Tetragonal SnPb2CGe2 from first principles

This crystal was built from SnSi2CGe2 (I-4m2; itself made from SiGe by substitution) by replacing Si by Pb.

Method
VASP relaxed the cell in PBEsol, with PBE PAW potentials (C, Ge_d, Sn_d, Pb_d), a 520 eV cutoff, Gaussian smearing of 0.1 eV. A copy was also relaxed with the machine-learned potential PET-OMat-S and LAK (VASP).

Computing times, on virtual CPUs of a shared server
Method | k-points | One run
PBEsol (VASP) | 9×9×9 | 3.9 min on 1 CPU
LAK (VASP) | 9×9×9 | 2.9 min on 2 CPUs
PET-OMat-S | n/a | under 1 s on 1 CPU
One run is the wall time to compute the 6-atom cell from scratch, at fixed geometry with those k-points, plus any analysis of its bands, orbitals and charges, which differs between methods.

The density of states is a broadened average over interpolated bands, and can be 20% or more from the value at the Fermi level itself. The formation energy's elemental references include diamond-cubic C.

Properties
Property | Method and value
Formation energy (eV/atom) | PBEsol gives 0.707, PET-OMat-S gives 0.665, LAK gives 0.683
Volume per atom (Å³) | PBEsol gives 25.94, PET-OMat-S gives 27.35, LAK gives 28.25
Bulk modulus (GPa) | PET-OMat-S gives 49
Density of states at E_F (states/eV per atom) | PBEsol gives 0.29, LAK gives 0.26

It has no band gap in PBEsol.

Stability
At 0 K, PET-OMat-S finds no imaginary vibration in a supercell of 24 atoms. In PBEsol it is unstable against its elements.

Structure
The crystal is tetragonal (I-4m2). Its primitive cell in extended XYZ format, in Å:
6
Lattice="0 -4.1538 0 -4.1538 0 0 2.0769 -2.0769 -9.0218" pbc="T T T"
C -2.077 -4.154 -4.511
Pb 0 -4.154 -5.718
Pb -2.077 -2.077 -3.304
Ge 0 -2.077 -7.439
Ge 0 -2.077 -1.583
Sn 0 0 0